Relaxed structures: BaSrTi2O6

In BaSrTi2O6, a fraction x of the Sr atoms was replaced by Ca. Every composition used one cell of 20 atoms with 2 of these sites, and the atoms and the lattice relaxed.

Ba2SrCaTi4O12 (I4/mmm), unstable to distortion according to a learned potential, relaxed in PBEsol (VASP):
{"group": "I4/mmm", "cell": {"a": 7.868, "c": 7.837}, "sites": [["Ba", "4c", 0, 0.5, 0], ["Ca", "2a", 0, 0, 0], ["O", "8h", 0.2465, 0.2465, 0.5], ["O", "16n", 0, 0.2447, 0.2451], ["Sr", "2b", 0, 0, 0.5], ["Ti", "8f", 0.25, 0.25, 0.25]]}

BaCaTi2O6 (P4/mmm), relaxed in PBEsol (VASP):
{"group": "P4/mmm", "cell": {"a": 5.545, "c": 3.905}, "sites": [["Ba", "1b", 0, 0, 0.5], ["Ca", "1d", 0.5, 0.5, 0.5], ["O", "2e", 0, 0.5, 0.5], ["O", "4j", 0.2563, 0.2563, 0], ["Ti", "2f", 0, 0.5, 0]]}
